Relaxed structures: In2B2P3As

In In2B2P3As, every P atom was replaced by N or Sb. Each began in the structure of In2B2P3As, and the atoms and the lattice relaxed within its symmetry.

In2B2P3As (P3m1), unstable to distortion according to a learned potential, relaxed in r2SCAN+rVV10 (VASP):
{"group": "P3m1", "cell": {"a": 3.106, "c": 17.141}, "sites": [["As", "1b", "1/3", "2/3", 0.6131], ["B", "1b", "1/3", "2/3", 0.0039], ["B", "1b", "1/3", "2/3", 0.4918], ["In", "1c", "2/3", "1/3", 0.2982], ["In", "1c", "2/3", "1/3", 0.8088], ["P", "1b", "1/3", "2/3", 0.1163], ["P", "1c", "2/3", "1/3", 0.4537], ["P", "1c", "2/3", "1/3", 0.9642]]}

In2B2P3As (P3m1), unstable to distortion according to a learned potential, relaxed in rev-vdW-DF2 (VASP):
{"group": "P3m1", "cell": {"a": 3.125, "c": 17.084}, "sites": [["As", "1b", "1/3", "2/3", 0.6152], ["B", "1b", "1/3", "2/3", 0.0039], ["B", "1b", "1/3", "2/3", 0.4922], ["In", "1c", "2/3", "1/3", 0.2963], ["In", "1c", "2/3", "1/3", 0.8063], ["P", "1b", "1/3", "2/3", 0.1173], ["P", "1c", "2/3", "1/3", 0.4545], ["P", "1c", "2/3", "1/3", 0.9643]]}

In2B2P3As (P3m1), unstable to distortion according to a learned potential, relaxed in vdW-DF-cx (SIESTA):
{"group": "P3m1", "cell": {"a": 3.136, "c": 16.88}, "sites": [["As", "1b", "1/3", "2/3", 0.6173], ["B", "1b", "1/3", "2/3", 0.0047], ["B", "1b", "1/3", "2/3", 0.4922], ["In", "1c", "2/3", "1/3", 0.2932], ["In", "1c", "2/3", "1/3", 0.8042], ["P", "1b", "1/3", "2/3", 0.1208], ["P", "1c", "2/3", "1/3", 0.4533], ["P", "1c", "2/3", "1/3", 0.9642]]}

In2B2N3As (P3m1), unstable to distortion according to a learned potential, relaxed in r2SCAN+rVV10 (VASP):
{"group": "P3m1", "cell": {"a": 2.722, "c": 16.563}, "sites": [["As", "1b", "1/3", "2/3", 0.6539], ["B", "1b", "1/3", "2/3", 0.0274], ["B", "1b", "1/3", "2/3", 0.4378], ["In", "1c", "2/3", "1/3", 0.2174], ["In", "1c", "2/3", "1/3", 0.8621], ["N", "1b", "1/3", "2/3", 0.1176], ["N", "1c", "2/3", "1/3", 0.437], ["N", "1c", "2/3", "1/3", 0.9968]]}

In2B2N3As (P3m1), unstable to distortion according to a learned potential, relaxed in rev-vdW-DF2 (VASP):
{"group": "P3m1", "cell": {"a": 2.734, "c": 16.521}, "sites": [["As", "1b", "1/3", "2/3", 0.654], ["B", "1b", "1/3", "2/3", 0.0262], ["B", "1b", "1/3", "2/3", 0.4399], ["In", "1c", "2/3", "1/3", 0.2185], ["In", "1c", "2/3", "1/3", 0.8594], ["N", "1b", "1/3", "2/3", 0.117], ["N", "1c", "2/3", "1/3", 0.439], ["N", "1c", "2/3", "1/3", 0.996]]}

In2B2N3As (P3m1), unstable to distortion according to a learned potential, relaxed in vdW-DF-cx (SIESTA):
{"group": "P3m1", "cell": {"a": 2.741, "c": 16.221}, "sites": [["As", "1b", "1/3", "2/3", 0.6517], ["B", "1b", "1/3", "2/3", 0.025], ["B", "1b", "1/3", "2/3", 0.4414], ["In", "1c", "2/3", "1/3", 0.2235], ["In", "1c", "2/3", "1/3", 0.8551], ["N", "1b", "1/3", "2/3", 0.1186], ["N", "1c", "2/3", "1/3", 0.4401], ["N", "1c", "2/3", "1/3", 0.9946]]}

In2B2Sb3As (P3m1), relaxed in rev-vdW-DF2 (VASP):
{"group": "P3m1", "cell": {"a": 4.029, "c": 14.041}, "sites": [["As", "1b", "1/3", "2/3", 0.6634], ["B", "1b", "1/3", "2/3", 0.5134], ["B", "1b", "1/3", "2/3", 0.996], ["In", "1c", "2/3", "1/3", 0.2628], ["In", "1c", "2/3", "1/3", 0.7446], ["Sb", "1b", "1/3", "2/3", 0.1597], ["Sb", "1c", "2/3", "1/3", 0.4633], ["Sb", "1c", "2/3", "1/3", 0.9468]]}

In2B2Sb3As (P3m1), relaxed in vdW-DF-cx (SIESTA):
{"group": "P3m1", "cell": {"a": 4.034, "c": 14.02}, "sites": [["As", "1b", "1/3", "2/3", 0.6638], ["B", "1b", "1/3", "2/3", 0.5129], ["B", "1b", "1/3", "2/3", 0.9961], ["In", "1c", "2/3", "1/3", 0.2624], ["In", "1c", "2/3", "1/3", 0.7447], ["Sb", "1b", "1/3", "2/3", 0.1604], ["Sb", "1c", "2/3", "1/3", 0.4628], ["Sb", "1c", "2/3", "1/3", 0.9468]]}
